Computed properties of AuInSe2 (P-4m2)

This crystal was modelled from CuInSe2 (P-4m2) by replacing Cu by Au.

We optimised the atoms and lattice with plane-wave r2SCAN in VASP, keeping the symmetry. For comparison we relaxed it with PBEsol (GPAW) and the machine-learned potential MACE-MPA-0+D3(BJ).

Computing times, on virtual CPUs of a shared Intel Xeon server
Method | k-points | One run
r2SCAN (VASP) | 6×6×4 | not given
r2SCAN (GPAW) | 6×6×4 | 1.8 min on 2 CPUs
PBEsol (GPAW) | 6×6×4 | 48 s on 2 CPUs
rSCAN (GPAW) | 6×6×4 | 90 s on 2 CPUs
PBEsol0 (PySCF) | 3×3×3 | not given
MACE-MPA-0+D3(BJ) | n/a | under 1 s on 1 CPU
One run is the wall time to compute the 4-atom cell from scratch, at fixed geometry with those k-points, plus any analysis of its bands, orbitals and charges, which differs between methods.

A machine-learned potential finds that this structure, once disturbed, distorts and gains at least 77 meV per atom.

The crystal is tetragonal (P-4m2). Its primitive cell in fractional coordinates:
a, b, c = 4.263, 4.263, 6.083 Å; α, β, γ = 90°, 90°, 90°
Au 0 0 0
Se 0 0.5 0.2452
Se 0.5 0 0.7548
In 0.5 0.5 0.5

In has 4 Se at 2.64 Å; Au has 4 Se at 2.60 Å.

Property | r2SCAN | PBEsol | MACE-MPA-0+D3(BJ)
Formation energy (eV/atom) | −0.370 | −0.252 | −0.258
Volume per atom (Å³) | 27.63 | 27.17 | 27.58
Highest TO phonon at Γ (cm⁻¹) | n/a | 191 | 185

It has no band gap in r2SCAN.

At 0 K, PBEsol finds a vibration that is very soft or unstable.